Relaxed structures: HfZrS2Te2

Sheets with different numbers of (100) layers were taken from layered HfZrS2Te2, stacked as in the bulk. Indices refer to the conventional cell of the ordered crystal (Cm). Each sheet stands free in vacuum, and its atoms and in-plane lattice relaxed.

HfZrS2Te2 (Cm), relaxed in rVV10:
{"group": "Cm", "cell": {"a": 14.067, "b": 3.853, "c": 6.632, "beta": 113.16}, "sites": [["Hf", "2a", 0.4999, 0.5, 0.0158], ["S", "2a", 0.1072, 0, 0.4263], ["S", "2a", 0.3934, 0, 0.068], ["Te", "2a", 0.1438, 0.5, 0.9506], ["Te", "2a", 0.3555, 0.5, 0.5515], ["Zr", "2a", 0.0002, 0.5, 0.4878]]}

HfZrS2Te2 (Cm), relaxed in r2SCAN+D3(BJ)-ATM+SOC:
{"group": "Cm", "cell": {"a": 14.121, "b": 3.826, "c": 6.581, "beta": 112.63}, "sites": [["Hf", "2a", 0.4999, 0.5, 0.9845], ["S", "2a", 0.1039, 0.5, 0.9291], ["S", "2a", 0.3954, 0.5, 0.5774], ["Te", "2a", 0.1409, 0, 0.4439], ["Te", "2a", 0.3599, 0, 0.053], ["Zr", "2a", 0, 0.5, 0.5121]]}

A sheet of HfZrS2Te2 (Cm), 1 layer, relaxed in r2SCAN+D3(BJ):
6
Lattice="6.596 0 0 0 3.836 0 0 0 16.7292" pbc="T T F"
Te 5.487 1.918 6.538
S 2.215 0 7.001
Zr 3.223 1.918 8.349
Hf 0.099 0 8.369
S 1.037 1.918 9.711
Te 4.429 0 10.191

A sheet of HfZrS2Te2 (Cm), 1 layer, relaxed in rVV10:
6
Lattice="6.6434 0 0 0 3.8534 0 0 0 16.7292" pbc="T T F"
Te 5.522 1.927 6.503
S 2.234 0 6.977
Zr 3.242 1.927 8.342
Hf 0.102 0 8.376
S 1.046 1.927 9.736
Te 4.462 0 10.225

A sheet of HfZrS2Te2 (Cm), 1 layer, relaxed in r2SCAN+D3(BJ)-ATM+SOC:
6
Lattice="6.5939 0 0 0 3.8331 0 0 0 16.7292" pbc="T T F"
Te 5.486 1.917 6.537
S 2.215 0 7
Zr 3.219 1.917 8.349
Hf 0.098 0 8.37
S 1.036 1.917 9.711
Te 4.43 0 10.192

A sheet of HfZrS2Te2 (Cm), 2 layers, relaxed in r2SCAN+D3(BJ):
12
Lattice="6.5844 0 0 0 3.8317 0 0 0 23.1953" pbc="T T F"
Te 5.481 1.916 6.525
S 2.22 0 6.99
Zr 3.222 1.916 8.346
Hf 0.106 0 8.352
S 1.038 1.916 9.702
Te 4.43 0 10.181
Te 1.628 0 13.014
S 4.952 1.916 13.476
Zr 5.953 0 14.831
Hf 2.837 1.916 14.841
S 3.771 0 16.188
Te 0.577 1.916 16.67

A sheet of HfZrS2Te2 (Cm), 2 layers, relaxed in rVV10:
12
Lattice="6.6357 0 0 0 3.8511 0 0 0 23.1953" pbc="T T F"
Te 5.499 1.926 6.493
S 2.218 0 6.968
Zr 3.221 1.926 8.343
Hf 0.088 0 8.361
S 1.027 1.926 9.733
Te 4.444 0 10.22
Te 1.658 0 12.975
S 5.015 1.926 13.445
Zr 6.017 0 14.822
Hf 2.884 1.926 14.843
S 3.824 0 16.21
Te 0.604 1.926 16.702

A sheet of HfZrS2Te2 (Cm), 2 layers, relaxed in r2SCAN+D3(BJ)-ATM+SOC:
12
Lattice="6.5862 0 0 0 3.8298 0 0 0 23.1953" pbc="T T F"
Te 5.485 1.915 6.506
S 2.221 0 6.971
Hf 0.107 0 8.335
Zr 3.221 1.915 8.327
S 1.04 1.915 9.685
Te 4.435 0 10.165
Te 1.629 0 13.031
S 4.952 1.915 13.493
Zr 5.951 0 14.848
Hf 2.836 1.915 14.86
S 3.771 0 16.207
Te 0.578 1.915 16.689
